Relaxed structures: CaCN2

A uniaxial stress strained CaCN2 along [0001]. Positive strain is tensile. The atoms and the rest of the lattice relaxed, so that the only stress is the imposed one.

CaCN2 (R-3m), relaxed in PBEsol (Quantum ESPRESSO):
{"group": "R-3m", "cell": {"a": 3.653, "c": 14.779}, "sites": [["C", "3b", 0, 0, 0.5], ["Ca", "3a", 0, 0, 0], ["N", "6c", 0, 0, 0.4165]]}

CaCN2 (R-3m), +1.5% uniaxial strain along [0001], relaxed in PBEsol (Quantum ESPRESSO):
{"group": "R-3m", "cell": {"a": 3.632, "c": 15.001}, "sites": [["C", "3b", 0, 0, 0.5], ["Ca", "3a", 0, 0, 0], ["N", "6c", 0, 0, 0.4176]]}

CaCN2 (R-3m), +3% uniaxial strain along [0001], relaxed in PBEsol (Quantum ESPRESSO):
{"group": "R-3m", "cell": {"a": 3.612, "c": 15.223}, "sites": [["C", "3b", 0, 0, 0.5], ["Ca", "3a", 0, 0, 0], ["N", "6c", 0, 0, 0.4187]]}

CaCN2 (R-3m), +4.5% uniaxial strain along [0001], relaxed in PBEsol (Quantum ESPRESSO):
{"group": "R-3m", "cell": {"a": 3.593, "c": 15.444}, "sites": [["C", "3b", 0, 0, 0.5], ["Ca", "3a", 0, 0, 0], ["N", "6c", 0, 0, 0.4198]]}

CaCN2 (R-3m), +4.5% uniaxial strain along [0001], other dimensions held, relaxed in PBEsol (Quantum ESPRESSO):
{"group": "R-3m", "cell": {"a": 3.653, "c": 15.444}, "sites": [["C", "3b", 0, 0, 0.5], ["Ca", "3a", 0, 0, 0], ["N", "6c", 0, 0, 0.4197]]}
